Relaxed structures: Ga3Al2P5

In Ga3Al2P5, every Ga atom was replaced by B or In. Each began in the structure of Ga3Al2P5, and the atoms and the lattice relaxed within its symmetry.

B3Al2P5 (R3m), relaxed in PBE (VASP):
{"group": "R3m", "cell": {"a": 3.462, "c": 43.886}, "sites": [["Al", "3a", 0, 0, 0.6012], ["Al", "3a", 0, 0, 0.7974], ["B", "3a", 0, 0, 0.0033], ["B", "3a", 0, 0, 0.1995], ["B", "3a", 0, 0, 0.3955], ["P", "3a", 0, 0, 0.1545], ["P", "3a", 0, 0, 0.3506], ["P", "3a", 0, 0, 0.5468], ["P", "3a", 0, 0, 0.743], ["P", "3a", 0, 0, 0.9583]]}

In3Al2P5 (R3m), held on the lattice of Ga3Al2P5, relaxed in PBE (VASP):
{"group": "R3m", "cell": {"a": 3.894, "c": 47.678}, "sites": [["Al", "3a", 0, 0, 0.1985], ["Al", "3a", 0, 0, 0.4003], ["In", "3a", 0, 0, 0.0023], ["In", "3a", 0, 0, 0.5986], ["In", "3a", 0, 0, 0.8005], ["P", "3a", 0, 0, 0.0539], ["P", "3a", 0, 0, 0.2461], ["P", "3a", 0, 0, 0.4479], ["P", "3a", 0, 0, 0.6497], ["P", "3a", 0, 0, 0.8521]]}
